Relaxed structures: NaBaYWO6

In NaBaYWO6, every Y atom was replaced by Sc, La or Bi. Each began in the structure of NaBaYWO6, and the atoms and the lattice relaxed within its symmetry.

NaBaYWO6 (F-43m), relaxed in PBEsol (VASP):
{"group": "F-43m", "cell": {"a": 8.275}, "sites": [["Ba", "4b", 0, 0, 0.5], ["Na", "4a", 0, 0, 0], ["O", "24g", 0.0173, 0.25, 0.75], ["W", "4d", 0.25, 0.25, 0.75], ["Y", "4c", 0.25, 0.25, 0.25]]}

NaBaYWO6 (F-43m), relaxed in vdW-DF2 (VASP):
{"group": "F-43m", "cell": {"a": 8.476}, "sites": [["Ba", "4b", 0, 0, 0.5], ["Na", "4a", 0, 0, 0], ["O", "24g", 0.0178, 0.25, 0.75], ["W", "4d", 0.25, 0.25, 0.75], ["Y", "4c", 0.25, 0.25, 0.25]]}

NaBaScWO6 (F-43m), relaxed in vdW-DF2 (VASP):
{"group": "F-43m", "cell": {"a": 8.231}, "sites": [["Ba", "4b", 0, 0, 0.5], ["Na", "4a", 0, 0, 0], ["O", "24g", 0.0106, 0.25, 0.75], ["Sc", "4c", 0.25, 0.25, 0.25], ["W", "4d", 0.25, 0.25, 0.75]]}

NaBaLaWO6 (F-43m), unstable to distortion according to a learned potential, relaxed in PBEsol (VASP):
{"group": "F-43m", "cell": {"a": 8.528}, "sites": [["Ba", "4b", 0, 0, 0.5], ["La", "4c", 0.25, 0.25, 0.25], ["Na", "4a", 0, 0, 0], ["O", "24g", 0.0242, 0.25, 0.75], ["W", "4d", 0.25, 0.25, 0.75]]}

NaBaLaWO6 (F-43m), unstable to distortion according to a learned potential, relaxed in vdW-DF2 (VASP):
{"group": "F-43m", "cell": {"a": 8.744}, "sites": [["Ba", "4b", 0, 0, 0.5], ["La", "4c", 0.25, 0.25, 0.25], ["Na", "4a", 0, 0, 0], ["O", "24g", 0.025, 0.25, 0.75], ["W", "4d", 0.25, 0.25, 0.75]]}

NaBaBiWO6 (F-43m), unstable to distortion according to a learned potential, relaxed in PBEsol (VASP):
{"group": "F-43m", "cell": {"a": 8.447}, "sites": [["Ba", "4b", 0, 0, 0.5], ["Bi", "4c", 0.25, 0.25, 0.25], ["Na", "4a", 0, 0, 0], ["O", "24g", 0.0225, 0.25, 0.75], ["W", "4d", 0.25, 0.25, 0.75]]}

NaBaBiWO6 (F-43m), unstable to distortion according to a learned potential, relaxed in vdW-DF2 (VASP):
{"group": "F-43m", "cell": {"a": 8.662}, "sites": [["Ba", "4b", 0, 0, 0.5], ["Bi", "4c", 0.25, 0.25, 0.25], ["Na", "4a", 0, 0, 0], ["O", "24g", 0.0232, 0.25, 0.75], ["W", "4d", 0.25, 0.25, 0.75]]}

NaBaBiWO6 (F-43m), unstable to distortion according to a learned potential, relaxed in r2SCAN (GPAW):
{"group": "F-43m", "cell": {"a": 8.464}, "sites": [["Ba", "4b", 0, 0, 0.5], ["Bi", "4c", 0.25, 0.25, 0.25], ["Na", "4a", 0, 0, 0], ["O", "24g", 0.0234, 0.25, 0.75], ["W", "4d", 0.25, 0.25, 0.75]]}

NaBaBiWO6 (F-43m), unstable to distortion according to a learned potential, relaxed in HSE06 (VASP):
{"group": "F-43m", "cell": {"a": 8.448}, "sites": [["Ba", "4b", 0, 0, 0.5], ["Bi", "4c", 0.25, 0.25, 0.25], ["Na", "4a", 0, 0, 0], ["O", "24g", 0.0233, 0.25, 0.75], ["W", "4d", 0.25, 0.25, 0.75]]}
